Orthorhombic Hf2TiNbN4 from first principles

Hf2TiNbN4 was modelled from Hf2TiNbN4 (P2/m; itself made from TiN by substitution) by rearranging the Nb and Hf atoms into a pattern of space group Imma.

How was it computed?
We optimised the atoms and lattice with plane-wave r2SCAN in VASP, keeping the symmetry. For comparison we relaxed it with PBE (Quantum ESPRESSO) and the machine-learned potential PET-MAD-S 1.6.

Computing times, on virtual CPUs of a shared server
Method | k-points | One run
r2SCAN (VASP) | 6×6×6 | not given
r2SCAN (GPAW) | 6×6×6 | 22 min on 8 CPUs
PBE (Quantum ESPRESSO) | 6×6×6 | not given
TPSS (VASP) | 6×6×6 | not given
PET-MAD-S 1.6 | n/a | under 1 s on 1 CPU
One run is the wall time to compute the 16-atom cell from scratch, at fixed geometry with those k-points, plus any analysis of its bands, orbitals and charges, which differs between methods.

The density of states is a broadened average over interpolated bands, and can be 20% or more from the value at the Fermi level itself.

Where are the atoms?
The crystal is orthorhombic (Imma). Its primitive cell in fractional coordinates:
a, b, c = 6.263, 6.263, 6.254 Å; α, β, γ = 119.95°, 119.95°, 60.17°
N 0.2479 0.2479 0.7439
N 0.7479 0.7479 0.7439
N 0.25 0.75 0.2506
N 0.75 0.25 0.2483
N 0.25 0.75 0.7438
N 0.75 0.25 0.7416
N 0.7521 0.7521 0.2482
N 0.2521 0.2521 0.2482
Ti 0 0 0.4961
Ti 0.5 0.5 0.4961
Nb 0 0.5 0.9961
Nb 0.5 0 0.4961
Hf 0.5 0 0.9961
Hf 0 0 0.9961
Hf 0.5 0.5 0.9961
Hf 0 0.5 0.4961

What does the calculation predict?
Property | r2SCAN | PBE | PET-MAD-S 1.6
Formation energy (eV/atom) | −1.772 | −1.528 | −1.732
Volume per atom (Å³) | 10.86 | 11.01 | 10.92
Bulk modulus (GPa) | n/a | n/a | 235
Density of states within 0.4 eV of E_F (states/eV per atom) | 0.39 | 0.41 | n/a

It has no band gap in r2SCAN, and the states at the Fermi level are mainly Ti d and Nb d.

What is known of its stability?
At 0 K, PET-MAD-S 1.6 finds it unstable, with imaginary vibration at the zone centre (down to 120i cm⁻¹). In r2SCAN another ordering, of space group P2/m, lies 18 meV/atom lower.